Computed properties of MgAl2ZrO6 (Imm2)

This crystal was derived from BaAl2ZrO6 (Imm2; itself made from LaAlO3 by substitution) by replacing Ba by Pb, then replacing Pb by Mg.

We optimised the atoms and lattice with plane-wave PBEsol in VASP, keeping the symmetry. We then ran the hybrid HSE06@PBE (GPAW) on the result. For comparison we relaxed it with the machine-learned potential SevenNet-0.

Computing times, on virtual CPUs of a shared server
Method | k-points | One run
PBEsol (VASP) | 7×7×7 | not given
r2SCAN (VASP) | 7×7×7 | not given
HSE06@PBE (GPAW) | 4×4×4 | 4.6 min on 4 CPUs
SevenNet-0 | n/a | under 1 s on 1 CPU
One run is the wall time to compute the 10-atom cell from scratch, at fixed geometry with those k-points, plus any analysis of its bands, orbitals and charges, which differs between methods.

A machine-learned potential finds that this structure, once disturbed, distorts and gains at least 9 meV per atom.

Property | Method and value
Band gap (eV) | PBEsol gives 3.58, HSE06@PBE gives 5.66
Formation energy (eV/atom) | PBEsol gives −3.101, SevenNet-0 gives −2.981
Volume per atom (Å³) | PBEsol gives 9.51, SevenNet-0 gives 9.77
Harmonic-mean hole mass (m_e) | PBEsol gives 1.25
Highest TO phonon at Γ (cm⁻¹) | PBEsol gives 760, SevenNet-0 gives 741

In PBEsol the gap is direct; the valence edge is mainly O p; the conduction edge is mainly Zr d.

At 0 K, PBEsol finds it unstable, with imaginary vibration at the zone centre (down to 109i cm⁻¹).

data_MgAl2ZrO6
_symmetry_space_group_name_H-M 'Imm2'
_symmetry_Int_Tables_number 44
_cell_length_a 5.133
_cell_length_b 7.446
_cell_length_c 4.974
_cell_angle_alpha 90
_cell_angle_beta 90
_cell_angle_gamma 90
loop_
_atom_site_label
_atom_site_fract_x
_atom_site_fract_y
_atom_site_fract_z
O1 0.2471 0.3207 0.249
O2 0.5 0 0.1355
O3 0 0 0.3702
Al1 0 0.2436 0.4985
Zr1 0 0.5 0.0361
Mg1 0 0 0.9653